Relaxed structures: MgPt3

In MgPt3, a fraction x of the Mg atoms was replaced by Zn. Every composition used one cell of 8 atoms with 2 of these sites, and the atoms and the lattice relaxed.

MgPt3 (Pm-3m), relaxed in r2SCAN (our DFT code):
{"group": "Pm-3m", "cell": {"a": 3.928}, "sites": [["Mg", "1a", 0, 0, 0], ["Pt", "3c", 0, 0.5, 0.5]]}

MgPt3 (Pm-3m), relaxed in PBEsol (our DFT code):
{"group": "Pm-3m", "cell": {"a": 3.91}, "sites": [["Mg", "1a", 0, 0, 0], ["Pt", "3c", 0, 0.5, 0.5]]}

MgPt3 (Pm-3m), relaxed in LDA (VASP):
{"group": "Pm-3m", "cell": {"a": 3.888}, "sites": [["Mg", "1a", 0, 0, 0], ["Pt", "3c", 0, 0.5, 0.5]]}

MgPt3 (Pm-3m), relaxed in MS2 (VASP):
{"group": "Pm-3m", "cell": {"a": 3.897}, "sites": [["Mg", "1a", 0, 0, 0], ["Pt", "3c", 0, 0.5, 0.5]]}

MgPt3 (Pm-3m), relaxed in OFR2 (VASP):
{"group": "Pm-3m", "cell": {"a": 3.912}, "sites": [["Mg", "1a", 0, 0, 0], ["Pt", "3c", 0, 0.5, 0.5]]}

MgPt3 (Pm-3m), relaxed in HSE06 (our DFT code):
{"group": "Pm-3m", "cell": {"a": 3.918}, "sites": [["Mg", "1a", 0, 0, 0], ["Pt", "3c", 0, 0.5, 0.5]]}

MgZnPt6 (Fm-3m), relaxed in PBEsol (our DFT code):
{"group": "Fm-3m", "cell": {"a": 7.784}, "sites": [["Mg", "4b", 0, 0, 0.5], ["Pt", "24d", 0, 0.25, 0.25], ["Zn", "4a", 0, 0, 0]]}

MgZnPt6 (Fm-3m), relaxed in LDA (VASP):
{"group": "Fm-3m", "cell": {"a": 7.743}, "sites": [["Mg", "4b", 0, 0, 0.5], ["Pt", "24d", 0, 0.25, 0.25], ["Zn", "4a", 0, 0, 0]]}

MgZnPt6 (Fm-3m), relaxed in MS2 (VASP):
{"group": "Fm-3m", "cell": {"a": 7.758}, "sites": [["Mg", "4b", 0, 0, 0.5], ["Pt", "24d", 0, 0.25, 0.25], ["Zn", "4a", 0, 0, 0]]}

MgZnPt6 (Fm-3m), relaxed in OFR2 (VASP):
{"group": "Fm-3m", "cell": {"a": 7.794}, "sites": [["Mg", "4b", 0, 0, 0.5], ["Pt", "24d", 0, 0.25, 0.25], ["Zn", "4a", 0, 0, 0]]}

MgZnPt6 (Fm-3m), relaxed in HSE06 (our DFT code):
{"group": "Fm-3m", "cell": {"a": 7.808}, "sites": [["Mg", "4b", 0, 0, 0.5], ["Pt", "24d", 0, 0.25, 0.25], ["Zn", "4a", 0, 0, 0]]}

ZnPt3 (Pm-3m), relaxed in r2SCAN (our DFT code):
{"group": "Pm-3m", "cell": {"a": 3.895}, "sites": [["Pt", "3c", 0, 0.5, 0.5], ["Zn", "1a", 0, 0, 0]]}

ZnPt3 (Pm-3m), relaxed in OFR2 (VASP):
{"group": "Pm-3m", "cell": {"a": 3.882}, "sites": [["Pt", "3c", 0, 0.5, 0.5], ["Zn", "1a", 0, 0, 0]]}

ZnPt3 (Pm-3m), relaxed in HSE06 (our DFT code):
{"group": "Pm-3m", "cell": {"a": 3.89}, "sites": [["Pt", "3c", 0, 0.5, 0.5], ["Zn", "1a", 0, 0, 0]]}
